Relaxed structures: CdHgZnSe3

A uniaxial stress strained CdHgZnSe3 along [100]. Positive strain is tensile. Indices refer to the conventional cell of the ordered crystal (Imm2). On the tetragonal axes of the simpler crystal in which Cd and Hg aren't told apart, [100] is of the type <100>. The atoms and the rest of the lattice relaxed, so that the only stress is the imposed one.

CdHgZnSe3 (Imm2), -0.75% uniaxial strain along [100], relaxed in PBEsol (GPAW):
{"group": "Imm2", "cell": {"a": 4.157, "b": 4.193, "c": 18.082}, "sites": [["Cd", "2a", 0, 0, 0.3282], ["Hg", "2a", 0, 0, 0.0052], ["Se", "2b", 0, 0.5, 0.0946], ["Se", "2b", 0, 0.5, 0.4146], ["Se", "2b", 0, 0.5, 0.7398], ["Zn", "2a", 0, 0, 0.6676]]}

CdHgZnSe3 (Imm2), -1.5% uniaxial strain along [100], relaxed in PBEsol (GPAW):
{"group": "Imm2", "cell": {"a": 4.125, "b": 4.193, "c": 18.173}, "sites": [["Cd", "2a", 0, 0, 0.3285], ["Hg", "2a", 0, 0, 0.0055], ["Se", "2b", 0, 0.5, 0.0943], ["Se", "2b", 0, 0.5, 0.4143], ["Se", "2b", 0, 0.5, 0.7396], ["Zn", "2a", 0, 0, 0.6678]]}

CdHgZnSe3 (Imm2), -2.25% uniaxial strain along [100], relaxed in PBEsol (GPAW):
{"group": "Imm2", "cell": {"a": 4.094, "b": 4.193, "c": 18.262}, "sites": [["Cd", "2b", 0, 0.5, 0.3288], ["Hg", "2b", 0, 0.5, 0.0058], ["Se", "2a", 0, 0, 0.094], ["Se", "2a", 0, 0, 0.4141], ["Se", "2a", 0, 0, 0.7393], ["Zn", "2b", 0, 0.5, 0.668]]}

CdHgZnSe3 (Imm2), -2.25% uniaxial strain along [100], other dimensions held, relaxed in PBEsol (GPAW):
{"group": "Imm2", "cell": {"a": 4.094, "b": 4.194, "c": 17.989}, "sites": [["Cd", "2a", 0, 0, 0.3287], ["Hg", "2a", 0, 0, 0.0059], ["Se", "2b", 0, 0.5, 0.0942], ["Se", "2b", 0, 0.5, 0.414], ["Se", "2b", 0, 0.5, 0.7391], ["Zn", "2a", 0, 0, 0.6681]]}
